Monoclinic YScTa2Ir4Sb4 from first principles

This crystal was modelled from YNbIr2Sb2 (Pmn21) by replacing Nb by Ta, then making a 2 + 2 superlattice of Y and Sc (100) planes ({110} on the underlying cubic axes).

Method
r2SCAN: meta-GGA DFT (VASP), gave the structure
HSE06: hybrid DFT (VASP), at the r2SCAN geometry

Computing times, on virtual CPUs of a shared Intel Xeon server
Method | k-points | One run
r2SCAN (VASP) | 3×2×2 | 5.4 min on 4 CPUs
r2SCAN+rVV10 (VASP) | 3×2×2 | 7.7 min on 4 CPUs
HLE17 (VASP) | 3×2×2 | 16 min on 2 CPUs
PBE0 (VASP) | 2×1×1 | 5.9 min on 4 CPUs
HSE06 (VASP) | 2×1×1 | 6.5 min on 4 CPUs
One run is the wall time to compute the 24-atom cell from scratch, at fixed geometry with those k-points, plus any analysis of its bands, orbitals and charges, which differs between methods.

Spin-orbit coupling is left out of the properties listed below, though the crystal holds Ir and Sb.

Structure
data_YScTa2Ir4Sb4
_symmetry_space_group_name_H-M 'P21'
_symmetry_Int_Tables_number 4
_cell_length_a 8.918
_cell_length_b 6.303
_cell_length_c 8.936
_cell_angle_alpha 90
_cell_angle_beta 90.01
_cell_angle_gamma 90
loop_
_atom_site_label
_atom_site_fract_x
_atom_site_fract_y
_atom_site_fract_z
Sc1 0.1246 0.5046 0.1242
Y1 0.6248 0.4983 0.1246
Ta1 0.1241 0.4887 0.6223
Ta2 0.6261 0.4867 0.6202
Sb1 0.123 0.0094 0.1232
Sb2 0.6271 0.0009 0.1243
Sb3 0.8779 0.4838 0.3702
Sb4 0.3721 0.4786 0.3712
Ir1 0.1237 0.2284 0.3884
Ir2 0.6261 0.2246 0.3897
Ir3 0.12 0.2651 0.8593
Ir4 0.3693 0.7618 0.1474

Properties
Method | Band gap (eV) | Formation energy (eV/atom) | Volume per atom (Å³) | Harmonic-mean electron mass (m_e)
r2SCAN | 0.95 | −0.895 | 20.93 | 0.648
HSE06 | 1.50 | n/a | n/a | n/a

In r2SCAN the gap is nearly direct in this ordered cell; the conduction edge is mainly Ta d. PBE0 typically makes a semiconductor's gap 0.5 eV too wide. The hybrid PBE0 in the program VASP disagrees on the band gap, giving 2.20 eV.

Stability
At 0 K, the machine-learned potential PET-MAD-S 1.6 finds no imaginary vibration in a supercell of 48 atoms.